Relaxed structures: In3GaAl4P8

One point defect at a time was put into In3GaAl4P8: P vacancy (site 3 of 8); P vacancy (site 8 of 8); Ga-on-In antisite (site 1 of 3). The perfect cell has 48 atoms. Its lattice was held, and the atoms relaxed.

A neutral P vacancy (site 3 of 8) in In3GaAl4P8 (P3m1), 48-atom cell, spin-polarized, relaxed in r2SCAN:
{"group": "P31m", "cell": {"a": 6.878, "c": 26.227}, "sites": [["Al", "1a", 0, 0, 0.0029], ["Al", "1a", 0, 0, 0.2385], ["Al", "2b", "1/3", "2/3", 0.0032], ["Al", "2b", "1/3", "2/3", 0.2464], ["Al", "3c", 0, 0.6639, 0.6267], ["Al", "3c", 0, 0.6673, 0.1238], ["Ga", "3c", 0, 0.6669, 0.8829], ["In", "1a", 0, 0, 0.5043], ["In", "1a", 0, 0, 0.7548], ["In", "2b", "1/3", "2/3", 0.4976], ["In", "2b", "1/3", "2/3", 0.7557], ["In", "3c", 0, 0.7205, 0.3638], ["P", "1a", 0, 0, 0.0945], ["P", "1a", 0, 0, 0.6011], ["P", "1a", 0, 0, 0.8535], ["P", "2b", "1/3", "2/3", 0.0949], ["P", "2b", "1/3", "2/3", 0.3354], ["P", "2b", "1/3", "2/3", 0.5971], ["P", "2b", "1/3", "2/3", 0.8539], ["P", "3c", 0, 0.6654, 0.7177], ["P", "3c", 0, 0.6654, 0.2155], ["P", "3c", 0, 0.6666, 0.9744], ["P", "3c", 0, 0.6746, 0.4621]]}

A neutral P vacancy (site 3 of 8) in In3GaAl4P8 (P3m1), 48-atom cell, spin-polarized, relaxed in PBEsol:
{"group": "P31m", "cell": {"a": 6.863, "c": 26.101}, "sites": [["Al", "1a", 0, 0, 0.003], ["Al", "1a", 0, 0, 0.2439], ["Al", "2b", "1/3", "2/3", 0.0037], ["Al", "2b", "1/3", "2/3", 0.2464], ["Al", "3c", 0, 0.663, 0.626], ["Al", "3c", 0, 0.6687, 0.1246], ["Ga", "3c", 0, 0.6668, 0.8828], ["In", "1a", 0, 0, 0.5044], ["In", "1a", 0, 0, 0.7545], ["In", "2b", "1/3", "2/3", 0.4962], ["In", "2b", "1/3", "2/3", 0.7556], ["In", "3c", 0, 0.721, 0.3626], ["P", "1a", 0, 0, 0.0947], ["P", "1a", 0, 0, 0.601], ["P", "1a", 0, 0, 0.8533], ["P", "2b", "1/3", "2/3", 0.0959], ["P", "2b", "1/3", "2/3", 0.3359], ["P", "2b", "1/3", "2/3", 0.5958], ["P", "2b", "1/3", "2/3", 0.8538], ["P", "3c", 0, 0.6651, 0.7174], ["P", "3c", 0, 0.6663, 0.9746], ["P", "3c", 0, 0.6675, 0.2167], ["P", "3c", 0, 0.6766, 0.4611]]}

A neutral P vacancy (site 8 of 8) in In3GaAl4P8 (P3m1), 48-atom cell, spin-polarized, relaxed in r2SCAN:
{"group": "P31m", "cell": {"a": 6.878, "c": 26.227}, "sites": [["Al", "1a", 0, 0, 0.1201], ["Al", "1a", 0, 0, 0.6293], ["Al", "2b", "1/3", "2/3", 0.1175], ["Al", "2b", "1/3", "2/3", 0.631], ["Al", "3c", 0, 0.3316, 0.9976], ["Al", "3c", 0, 0.3343, 0.239], ["Ga", "1a", 0, 0, 0.9], ["Ga", "2b", "1/3", "2/3", 0.882], ["In", "1a", 0, 0, 0.3677], ["In", "2b", "1/3", "2/3", 0.3679], ["In", "3c", 0, 0.3287, 0.7595], ["In", "3c", 0, 0.3337, 0.5034], ["P", "1a", 0, 0, 0.2107], ["P", "1a", 0, 0, 0.4652], ["P", "1a", 0, 0, 0.7194], ["P", "2b", "1/3", "2/3", 0.209], ["P", "2b", "1/3", "2/3", 0.4652], ["P", "2b", "1/3", "2/3", 0.7219], ["P", "2b", "1/3", "2/3", 0.9721], ["P", "3c", 0, 0.325, 0.8577], ["P", "3c", 0, 0.3285, 0.0887], ["P", "3c", 0, 0.3338, 0.3296], ["P", "3c", 0, 0.3342, 0.6015]]}

A neutral P vacancy (site 8 of 8) in In3GaAl4P8 (P3m1), 48-atom cell, spin-polarized, relaxed in PBEsol:
{"group": "P31m", "cell": {"a": 6.863, "c": 26.101}, "sites": [["Al", "1a", 0, 0, 0.1203], ["Al", "1a", 0, 0, 0.6292], ["Al", "2b", "1/3", "2/3", 0.1162], ["Al", "2b", "1/3", "2/3", 0.6313], ["Al", "3c", 0, 0.3245, 0.9964], ["Al", "3c", 0, 0.3351, 0.2386], ["Ga", "1a", 0, 0, 0.901], ["Ga", "2b", "1/3", "2/3", 0.8822], ["In", "1a", 0, 0, 0.3676], ["In", "2b", "1/3", "2/3", 0.368], ["In", "3c", 0, 0.3281, 0.7601], ["In", "3c", 0, 0.3336, 0.5035], ["P", "1a", 0, 0, 0.2111], ["P", "1a", 0, 0, 0.4653], ["P", "1a", 0, 0, 0.7198], ["P", "2b", "1/3", "2/3", 0.2083], ["P", "2b", "1/3", "2/3", 0.4653], ["P", "2b", "1/3", "2/3", 0.7228], ["P", "2b", "1/3", "2/3", 0.9724], ["P", "3c", 0, 0.3242, 0.8585], ["P", "3c", 0, 0.3271, 0.088], ["P", "3c", 0, 0.3341, 0.3296], ["P", "3c", 0, 0.3345, 0.6016]]}

A neutral Ga-on-In antisite (site 1 of 3) in In3GaAl4P8 (P3m1), 48-atom cell, relaxed in r2SCAN:
{"group": "P31m", "cell": {"a": 6.878, "c": 26.227}, "sites": [["Al", "1a", 0, 0, 0.1222], ["Al", "1a", 0, 0, 0.6279], ["Al", "2b", "1/3", "2/3", 0.1234], ["Al", "2b", "1/3", "2/3", 0.6266], ["Al", "3c", 0, 0.3304, 0.2431], ["Al", "3c", 0, 0.3337, 0.0026], ["Ga", "1a", 0, 0, 0.3671], ["Ga", "1a", 0, 0, 0.8825], ["Ga", "2b", "1/3", "2/3", 0.8826], ["In", "2b", "1/3", "2/3", 0.3686], ["In", "3c", 0, 0.3277, 0.5006], ["In", "3c", 0, 0.3341, 0.7555], ["P", "1a", 0, 0, 0.2129], ["P", "1a", 0, 0, 0.4585], ["P", "1a", 0, 0, 0.7182], ["P", "1a", 0, 0, 0.9737], ["P", "2b", "1/3", "2/3", 0.2147], ["P", "2b", "1/3", "2/3", 0.4652], ["P", "2b", "1/3", "2/3", 0.7173], ["P", "2b", "1/3", "2/3", 0.9736], ["P", "3c", 0, 0.3162, 0.3338], ["P", "3c", 0, 0.3315, 0.5985], ["P", "3c", 0, 0.3335, 0.8533], ["P", "3c", 0, 0.334, 0.0937]]}

A neutral Ga-on-In antisite (site 1 of 3) in In3GaAl4P8 (P3m1), 48-atom cell, relaxed in PBEsol:
{"group": "P31m", "cell": {"a": 6.863, "c": 26.101}, "sites": [["Al", "1a", 0, 0, 0.122], ["Al", "1a", 0, 0, 0.6278], ["Al", "2b", "1/3", "2/3", 0.1233], ["Al", "2b", "1/3", "2/3", 0.6265], ["Al", "3c", 0, 0.3304, 0.2431], ["Al", "3c", 0, 0.3337, 0.0024], ["Ga", "1a", 0, 0, 0.3674], ["Ga", "1a", 0, 0, 0.8823], ["Ga", "2b", "1/3", "2/3", 0.8823], ["In", "2b", "1/3", "2/3", 0.3686], ["In", "3c", 0, 0.3278, 0.5006], ["In", "3c", 0, 0.3342, 0.7555], ["P", "1a", 0, 0, 0.213], ["P", "1a", 0, 0, 0.4588], ["P", "1a", 0, 0, 0.7184], ["P", "1a", 0, 0, 0.9736], ["P", "2b", "1/3", "2/3", 0.2149], ["P", "2b", "1/3", "2/3", 0.4653], ["P", "2b", "1/3", "2/3", 0.7174], ["P", "2b", "1/3", "2/3", 0.9735], ["P", "3c", 0, 0.3163, 0.3341], ["P", "3c", 0, 0.3315, 0.5985], ["P", "3c", 0, 0.3335, 0.8533], ["P", "3c", 0, 0.3341, 0.0938]]}
